HoNi4S7 (Pmmn)

The starting structure is that of BaAl4S7 (Pmn21), with Ba replaced by Ho, and Al replaced by Ni.

Method
VASP relaxed the atoms and the lattice in PBE, with PBE PAW potentials (S, Ni_pv, Ho_3), a 520 eV cutoff, Gaussian smearing of 0.05 eV and 2×4×5 k-points along the computed cell's own vectors. The spins are collinear and spin–orbit coupling is left out, so no moment has an orbital part. An atom's moment is the part within a sphere round it, so the atoms' moments needn't add up to the cell's.

Computing times, on virtual CPUs of a shared Intel Xeon server
Method | k-points | Work | Runs | Total CPU time
PBE (VASP) | 2×4×5 | 1 cell of 24 atoms, relaxed | 12 | 28 h
A total includes any relaxation, mostly from another method's geometry, and further runs for band edges, spin states, other properties or references, whose cells and meshes can differ.

The atoms moved far, or the cell changed much in shape, as it relaxed. So its bonds may not be those of the starting structure. The 4f electrons of Ho are frozen in the core, as in Ho³⁺, so no computed moment includes theirs. By Hund's rules the free ion has 10 μB, from spin and orbit together, and a crystal's field can lower that. The PBE formation energy is against the pure elements, each relaxed by the same method. It includes the fitted corrections of Wang et al. (2021) that the Materials Project uses: −0.503 eV for each S. In a test on known compounds, such values lay typically 0.05 eV per atom from measured enthalpies, and over 0.18 in one case of ten. It doesn't show whether the crystal is stable against other compounds.

Results
Property | Method and value
Net spin moment of the 24-atom cell, without the 4f electrons of Ho | PBE gives 0.00 μB
Formation energy | PBE gives −0.859 eV/atom
Volume | PBE gives 17.07 Å³ per atom

In PBE the state given has no atom with a moment of 0.1 μB or more, and no gap or one of under 0.1 eV. Its spins started with sizes of 1 μB on Ni. The crystal was first relaxed from a start with parallel spins, and two other patterns of signs were then tried at that geometry. Both ended with much the same moments as the first. An order that wasn't tried may lie lower. The relaxation kept the symmetry of the atoms and their starting spins. Any distortions of under 0.02 Å were then averaged out. The crystal started in the space group Pmn21 and ended in Pmmn.

Structure
The crystal is orthorhombic, Pmmn (No. 59, origin choice 1), with a = 4.393 Å, b = 16.013 Å, c = 5.824 Å. These and the sites are of the conventional cell, and the computed one has 24 atoms.

Element | Site | Position | Spin moment in PBE, without the 4f electrons of Ho (μB)
S | 2a | 0, 0, 0.2410 | 0.00
S | 4e | 0, 0.3640, 0.8022 | 0.00
S | 4e | 0, 0.0929, 0.7204 | 0.00
S | 4e | 0, 0.2427, 0.2968 | 0.00
Ni | 4e | 0, 0.1295, 0.0864 | 0.00
Ni | 4e | 0, 0.2292, 0.6888 | 0.00
Ho | 2b | 0, 1/2, 0.4700 | 0.00